Relaxed structures: HfFeCo4

In HfFeCo4, one Co atom in 16 was replaced by Al, Ni or Au. All runs used one cell of 24 atoms, in which the atoms and the lattice relaxed.

HfFeCo4 (F-43m), spin-polarized, relaxed in r2SCAN:
{"group": "F-43m", "cell": {"a": 6.708}, "sites": [["Co", "16e", 0.1248, 0.1248, 0.3752], ["Fe", "4d", 0.25, 0.25, 0.75], ["Hf", "4a", 0, 0, 0]]}

HfFeCo4 (F-43m), spin-polarized, relaxed in HSE06 (doubtful: the cells may be in different spin or electronic states, so their differences needn't come from the stated change):
{"group": "F-43m", "cell": {"a": 6.789}, "sites": [["Co", "16e", 0.1253, 0.1253, 0.3747], ["Fe", "4d", 0.25, 0.25, 0.75], ["Hf", "4a", 0, 0, 0]]}

Al substituting for Co in HfFeCo4 (F-43m), 1 in 16, spin-polarized, relaxed in r2SCAN:
{"group": "R3m", "cell": {"a": 9.534, "c": 11.632}, "sites": [["Al", "3a", 0, 0, 0.6217], ["Co", "9b", 0.0031, 0.5015, 0.6245], ["Co", "9b", 0.0837, 0.1673, 0.7921], ["Co", "9b", 0.1691, 0.0846, 0.4565], ["Co", "18c", 0.0837, 0.4164, 0.7919], ["Fe", "3a", 0, 0, 0.2487], ["Fe", "9b", 0.167, 0.334, 0.5851], ["Hf", "3a", 0, 0, 0.0003], ["Hf", "9b", 0.0064, 0.5032, 0.0011]]}

Al substituting for Co in HfFeCo4 (F-43m), 1 in 16, spin-polarized, relaxed in PBEsol:
{"group": "R3m", "cell": {"a": 9.425, "c": 11.427}, "sites": [["Al", "3a", 0, 0, 0.6224], ["Co", "9b", 0.0017, 0.5008, 0.6237], ["Co", "9b", 0.084, 0.1679, 0.7922], ["Co", "9b", 0.168, 0.084, 0.4561], ["Co", "18c", 0.0839, 0.4164, 0.7916], ["Fe", "3a", 0, 0, 0.2496], ["Fe", "9b", 0.1678, 0.3357, 0.5858], ["Hf", "3a", 0, 0, 0.0009], ["Hf", "9b", 0.0064, 0.5032, 0.0013]]}

Ni substituting for Co in HfFeCo4 (F-43m), 1 in 16, spin-polarized, relaxed in r2SCAN:
{"group": "R3m", "cell": {"a": 9.45, "c": 11.705}, "sites": [["Co", "9b", 0.0832, 0.1664, 0.7949], ["Co", "9b", 0.1659, 0.0829, 0.4581], ["Co", "9b", 0.1682, 0.3363, 0.9581], ["Co", "18c", 0.0827, 0.4158, 0.7915], ["Fe", "3a", 0, 0, 0.2522], ["Fe", "9b", 0.1683, 0.3366, 0.58], ["Hf", "3a", 0, 0, 0.0035], ["Hf", "9b", 0.1694, 0.3388, 0.3323], ["Ni", "3a", 0, 0, 0.625]]}

Ni substituting for Co in HfFeCo4 (F-43m), 1 in 16, spin-polarized, relaxed in PBEsol:
{"group": "R3m", "cell": {"a": 9.345, "c": 11.529}, "sites": [["Co", "9b", 0.0834, 0.1669, 0.7936], ["Co", "9b", 0.1658, 0.0829, 0.4579], ["Co", "9b", 0.1671, 0.3341, 0.9579], ["Co", "18c", 0.0834, 0.4161, 0.792], ["Fe", "3a", 0, 0, 0.2505], ["Fe", "9b", 0.1674, 0.3347, 0.5817], ["Hf", "3a", 0, 0, 0.0013], ["Hf", "9b", 0.1679, 0.3359, 0.3329], ["Ni", "3a", 0, 0, 0.6244]]}

Ni substituting for Co in HfFeCo4 (F-43m), 1 in 16, spin-polarized, relaxed in HSE06 (doubtful: the cells may be in different spin or electronic states, so their differences needn't come from the stated change):
{"group": "R3m", "cell": {"a": 9.558, "c": 12.026}, "sites": [["Co", "9b", 0.082, 0.1641, 0.7963], ["Co", "9b", 0.1687, 0.0844, 0.4582], ["Co", "9b", 0.1702, 0.3405, 0.9593], ["Co", "18c", 0.0774, 0.4105, 0.7905], ["Fe", "3a", 0, 0, 0.2498], ["Fe", "9b", 0.171, 0.342, 0.5801], ["Hf", "3a", 0, 0, 0.0087], ["Hf", "9b", 0.172, 0.344, 0.3307], ["Ni", "3a", 0, 0, 0.6246]]}

Au substituting for Co in HfFeCo4 (F-43m), 1 in 16, spin-polarized, relaxed in r2SCAN:
{"group": "R3m", "cell": {"a": 9.502, "c": 11.943}, "sites": [["Au", "3a", 0, 0, 0.6252], ["Co", "9b", 0.0843, 0.1687, 0.8029], ["Co", "9b", 0.1686, 0.3373, 0.9586], ["Co", "9b", 0.169, 0.0845, 0.4516], ["Co", "18c", 0.0001, 0.2509, 0.1254], ["Fe", "3a", 0, 0, 0.2495], ["Fe", "9b", 0.1729, 0.3458, 0.5763], ["Hf", "3a", 0, 0, 0.0088], ["Hf", "9b", 0.0002, 0.5001, 0.9987]]}

Au substituting for Co in HfFeCo4 (F-43m), 1 in 16, spin-polarized, relaxed in PBEsol:
{"group": "R3m", "cell": {"a": 9.385, "c": 11.759}, "sites": [["Au", "3a", 0, 0, 0.6243], ["Co", "9b", 0.084, 0.168, 0.802], ["Co", "9b", 0.167, 0.334, 0.9584], ["Co", "9b", 0.1681, 0.084, 0.4504], ["Co", "18c", 0.0834, 0.4159, 0.7927], ["Fe", "3a", 0, 0, 0.2486], ["Fe", "9b", 0.1724, 0.3447, 0.5783], ["Hf", "3a", 0, 0, 0.006], ["Hf", "9b", 0.0028, 0.5014, 0.9991]]}

Au substituting for Co in HfFeCo4 (F-43m), 1 in 16, spin-polarized, relaxed in HSE06 (doubtful: the cells may be in different spin or electronic states, so their differences needn't come from the stated change):
{"group": "R3m", "cell": {"a": 9.604, "c": 12.407}, "sites": [["Au", "3a", 0, 0, 0.6263], ["Co", "9b", 0.0853, 0.1705, 0.8045], ["Co", "9b", 0.1658, 0.0829, 0.45], ["Co", "9b", 0.1689, 0.3378, 0.9598], ["Co", "18c", 0.0035, 0.2519, 0.1262], ["Fe", "3a", 0, 0, 0.2496], ["Fe", "9b", 0.1694, 0.3389, 0.5704], ["Hf", "3a", 0, 0, 0.0188], ["Hf", "9b", 0.1682, 0.3364, 0.3314]]}
